Computed properties of Sr4BrCl7 (Pm)

Sr4BrCl7 was derived from SrBr2 (Pnma) by replacing 87.5% of the Br by Cl in an ordered pattern.

HSE06: hybrid DFT (our DFT code), gave the structure
r2SCAN: meta-GGA DFT (our DFT code), relaxed for itself
PET-OMAD-S+D3(BJ): machine-learned potential, relaxed for itself

Computing times, on virtual CPUs of a shared Intel Xeon server
Method | k-points | One run
HSE06 (our DFT code) | 2×5×2 | 2.6 min on 2 CPUs
r2SCAN (our DFT code) | 2×6×3 | 2.1 min on 1 CPU
TM (VASP) | 2×6×3 | not given
DD-RSH-CAM (our DFT code) | 1×3×2 | 2 min on 1 CPU
PET-OMAD-S+D3(BJ) | n/a | 1 s on 1 CPU
One run is the wall time to compute the 12-atom cell from scratch, at fixed geometry with those k-points, plus any analysis of its bands, orbitals and charges, which differs between methods. One run of DD-RSH-CAM (our DFT code) leaves out the run for its permittivity. Semilocal runs correct the energies, forces and stresses of HSE06 (our DFT code) for a coarse k-mesh, and a single run's time leaves them out.

The formation energy's elemental references include the Br2 molecule. The HSE06 k-mesh is coarse, which can put its gap about 0.05 eV off.

Property | Method and value
Band gap (eV) | HSE06 gives 6.40, r2SCAN gives 5.83
Formation energy (eV/atom) | HSE06 gives −2.629, r2SCAN gives −2.798, PET-OMAD-S+D3(BJ) gives −2.625
Volume per atom (Å³) | HSE06 gives 31.52, r2SCAN gives 31.01, PET-OMAD-S+D3(BJ) gives 28.43
Bulk modulus (GPa) | PET-OMAD-S+D3(BJ) gives 26

In HSE06 the gap is direct. The hybrid DD-RSH-CAM in our DFT code disagrees on the band gap, giving 8.41 eV.

At 0 K, HSE06 finds no imaginary vibration at the zone centre. Its HSE06 energy of mixing from SrBr2 and SrCl2 in the Pnma structure is +4 meV/atom.

The crystal is monoclinic, Pm (No. 6), with a = 7.451 Å, b = 4.631 Å, c = 10.963 Å, β = 90.7°. Its sites are Cl 1b (0.879, 1/2, 0.3687), 1a (0.119, 0, 0.6329), 1a (0.373, 0, 0.1420), 1b (0.622, 1/2, 0.8578), 1b (0.395, 1/2, 0.3884), 1a (0.608, 0, 0.6074), 1a (0.887, 0, 0.1132); Br 1b (0.122, 1/2, 0.8922); Sr 1b (0.139, 1/2, 0.1736), 1a (0.853, 0, 0.8322), 1a (0.645, 0, 0.3350), 1b (0.359, 1/2, 0.6566).